Relaxed structures: CaNi3Si2

In CaNi3Si2, every Ni atom was replaced by Cu, Pd or Pt. Each began in the structure of CaNi3Si2, and the atoms and the lattice relaxed within its symmetry.

CaNi3Si2 (P6/mmm), relaxed in rMS-RPBEl (VASP):
{"group": "P6/mmm", "cell": {"a": 5.207, "c": 3.586}, "sites": [["Ca", "1a", 0, 0, 0], ["Ni", "3g", 0, 0.5, 0.5], ["Si", "2c", "1/3", "2/3", 0]]}

CaNi3Si2 (P6/mmm), relaxed in BLYP (SIESTA):
{"group": "P6/mmm", "cell": {"a": 5.31, "c": 3.64}, "sites": [["Ca", "1a", 0, 0, 0], ["Ni", "3g", 0, 0.5, 0.5], ["Si", "2c", "1/3", "2/3", 0]]}

CaCu3Si2 (P6/mmm), relaxed in PBEsol (VASP):
{"group": "P6/mmm", "cell": {"a": 5.239, "c": 3.743}, "sites": [["Ca", "1a", 0, 0, 0], ["Cu", "3g", 0, 0.5, 0.5], ["Si", "2c", "1/3", "2/3", 0]]}

CaCu3Si2 (P6/mmm), relaxed in rMS-RPBEl (VASP):
{"group": "P6/mmm", "cell": {"a": 5.302, "c": 3.752}, "sites": [["Ca", "1a", 0, 0, 0], ["Cu", "3g", 0, 0.5, 0.5], ["Si", "2c", "1/3", "2/3", 0]]}

CaPd3Si2 (P6/mmm), unstable to distortion according to a learned potential, relaxed in PBEsol (VASP):
{"group": "P6/mmm", "cell": {"a": 5.559, "c": 3.751}, "sites": [["Ca", "1a", 0, 0, 0], ["Pd", "3g", 0, 0.5, 0.5], ["Si", "2c", "1/3", "2/3", 0]]}

CaPd3Si2 (P6/mmm), unstable to distortion according to a learned potential, relaxed in rMS-RPBEl (VASP):
{"group": "P6/mmm", "cell": {"a": 5.637, "c": 3.729}, "sites": [["Ca", "1a", 0, 0, 0], ["Pd", "3g", 0, 0.5, 0.5], ["Si", "2c", "1/3", "2/3", 0]]}

CaPt3Si2 (P6/mmm), unstable to distortion according to a learned potential, relaxed in PBEsol (VASP):
{"group": "P6/mmm", "cell": {"a": 5.534, "c": 3.787}, "sites": [["Ca", "1a", 0, 0, 0], ["Pt", "3g", 0, 0.5, 0.5], ["Si", "2c", "1/3", "2/3", 0]]}

CaPt3Si2 (P6/mmm), unstable to distortion according to a learned potential, relaxed in rMS-RPBEl (VASP):
{"group": "P6/mmm", "cell": {"a": 5.558, "c": 3.791}, "sites": [["Ca", "1a", 0, 0, 0], ["Pt", "3g", 0, 0.5, 0.5], ["Si", "2c", "1/3", "2/3", 0]]}

CaPt3Si2 (P6/mmm), unstable to distortion according to a learned potential, relaxed in BLYP (SIESTA):
{"group": "P6/mmm", "cell": {"a": 5.769, "c": 3.853}, "sites": [["Ca", "1a", 0, 0, 0], ["Pt", "3g", 0, 0.5, 0.5], ["Si", "2c", "1/3", "2/3", 0]]}

CaPt3Si2 (P6/mmm), held on the lattice of CaNi3Si2, relaxed in r2SCAN (VASP):
{"group": "P6/mmm", "cell": {"a": 5.179, "c": 3.572}, "sites": [["Ca", "1a", 0, 0, 0], ["Pt", "3g", 0, 0.5, 0.5], ["Si", "2c", "1/3", "2/3", 0]]}

CaPt3Si2 (P6/mmm), held on the lattice of CaNi3Si2, relaxed in PBEsol (VASP):
{"group": "P6/mmm", "cell": {"a": 5.144, "c": 3.578}, "sites": [["Ca", "1a", 0, 0, 0], ["Pt", "3g", 0, 0.5, 0.5], ["Si", "2c", "1/3", "2/3", 0]]}

CaPt3Si2 (P6/mmm), held on the lattice of CaNi3Si2, relaxed in rMS-RPBEl (VASP):
{"group": "P6/mmm", "cell": {"a": 5.207, "c": 3.586}, "sites": [["Ca", "1a", 0, 0, 0], ["Pt", "3g", 0, 0.5, 0.5], ["Si", "2c", "1/3", "2/3", 0]]}
